Relaxed structures: Hf4NiGe

Films of Hf4NiGe with (100) faces were cut to different thicknesses. Each has the bulk's composition, and bare surfaces. Indices refer to the conventional cell of the ordered crystal (I422). The in-plane lattice was held at the bulk's, and all atoms relaxed.

Hf4NiGe (I422), relaxed in PBEsol:
{"group": "I422", "cell": {"a": 6.438, "c": 5.248}, "sites": [["Ge", "2b", 0, 0, 0.5], ["Hf", "8j", 0.1589, 0.3411, 0.25], ["Ni", "2a", 0, 0, 0]]}

The (100) surface of Hf4NiGe (I422), 6.5 Å film, relaxed in r2SCAN:
12
Lattice="5.3286 0 0 0 6.4693 0 0 0 18.2724" pbc="T T F"
Hf 1.41 1.118 6.749
Hf 3.919 5.351 6.749
Ge 0 3.235 7.373
Ni 2.664 3.235 7.485
Hf 4.004 1.078 8.578
Hf 1.325 5.392 8.578
Hf 1.34 2.157 9.694
Hf 3.989 4.312 9.694
Ni 0 0 10.787
Ge 2.664 0 10.899
Hf 4.074 2.116 11.524
Hf 1.255 4.353 11.524

The (100) surface of Hf4NiGe (I422), 6.5 Å film, relaxed in PBEsol:
12
Lattice="5.2487 0 0 0 6.4378 0 0 0 18.2724" pbc="T T F"
Hf 1.396 1.084 6.777
Hf 3.853 5.354 6.777
Ge 0 3.219 7.366
Ni 2.624 3.219 7.466
Hf 3.955 1.077 8.589
Hf 1.293 5.36 8.589
Hf 1.331 2.142 9.684
Hf 3.917 4.296 9.684
Ni 0 0 10.807
Ge 2.624 0 10.907
Hf 4.02 2.135 11.495
Hf 1.229 4.303 11.495

The (100) surface of Hf4NiGe (I422), 9.7 Å film, relaxed in r2SCAN:
18
Lattice="5.3286 0 0 0 6.4693 0 0 0 21.4981" pbc="T T F"
Hf 1.436 1.148 6.685
Hf 3.893 5.321 6.685
Ge 0 3.235 7.404
Ni 2.664 3.235 7.572
Hf 4.026 1.023 8.524
Hf 1.303 5.446 8.524
Hf 1.304 2.16 9.695
Hf 4.025 4.309 9.695
Ni 0 0 10.749
Ge 2.664 0 10.749
Hf 4.025 2.16 11.803
Hf 1.304 4.309 11.803
Hf 1.303 1.023 12.974
Hf 4.026 5.446 12.974
Ni 2.664 3.235 13.926
Ge 0 3.235 14.094
Hf 3.893 1.148 14.813
Hf 1.436 5.321 14.813

The (100) surface of Hf4NiGe (I422), 9.7 Å film, relaxed in PBEsol:
18
Lattice="5.2487 0 0 0 6.4378 0 0 0 21.4981" pbc="T T F"
Hf 1.412 1.104 6.721
Hf 3.836 5.333 6.721
Ge 0 3.219 7.404
Ni 2.624 3.219 7.557
Hf 3.972 1.032 8.548
Hf 1.277 5.405 8.548
Hf 1.291 2.166 9.706
Hf 3.957 4.272 9.706
Ni 0 0 10.749
Ge 2.624 0 10.749
Hf 3.957 2.166 11.792
Hf 1.291 4.272 11.792
Hf 1.277 1.032 12.95
Hf 3.972 5.405 12.95
Ni 2.624 3.219 13.941
Ge 0 3.219 14.095
Hf 3.836 1.104 14.777
Hf 1.412 5.333 14.777

The (100) surface of Hf4NiGe (I422), 12.9 Å film, relaxed in r2SCAN:
24
Lattice="5.3286 0 0 0 6.4693 0 0 0 24.7239" pbc="T T F"
Hf 1.428 1.142 6.686
Hf 3.901 5.327 6.686
Ge 0 3.235 7.384
Ni 2.664 3.235 7.542
Hf 4.026 1.025 8.527
Hf 1.302 5.444 8.527
Hf 1.319 2.163 9.672
Hf 4.01 4.306 9.672
Ni 0 0 10.814
Ge 2.664 0 10.755
Hf 4.026 2.183 11.743
Hf 1.302 4.286 11.743
Hf 1.362 1.051 12.981
Hf 3.967 5.418 12.981
Ni 2.664 3.235 13.91
Ge 0 3.235 13.969
Hf 3.983 1.072 15.052
Hf 1.345 5.398 15.052
Hf 1.362 2.209 16.197
Hf 3.967 4.26 16.197
Ni 0 0 17.182
Ge 2.664 0 17.34
Hf 4.092 2.092 18.038
Hf 1.236 4.377 18.038

The (100) surface of Hf4NiGe (I422), 12.9 Å film, relaxed in PBEsol:
24
Lattice="5.2487 0 0 0 6.4378 0 0 0 24.7239" pbc="T T F"
Hf 1.41 1.101 6.735
Hf 3.839 5.337 6.735
Ge 0 3.219 7.401
Ni 2.624 3.219 7.535
Hf 3.973 1.032 8.565
Hf 1.276 5.406 8.565
Hf 1.303 2.169 9.695
Hf 3.945 4.269 9.695
Ni 0 0 10.818
Ge 2.624 0 10.763
Hf 3.96 2.183 11.748
Hf 1.289 4.255 11.748
Hf 1.335 1.036 12.976
Hf 3.913 5.402 12.976
Ni 2.624 3.219 13.906
Ge 0 3.219 13.96
Hf 3.927 1.05 15.028
Hf 1.321 5.388 15.028
Hf 1.349 2.187 16.159
Hf 3.9 4.251 16.159
Ni 0 0 17.189
Ge 2.624 0 17.323
Hf 4.034 2.118 17.989
Hf 1.215 4.32 17.989
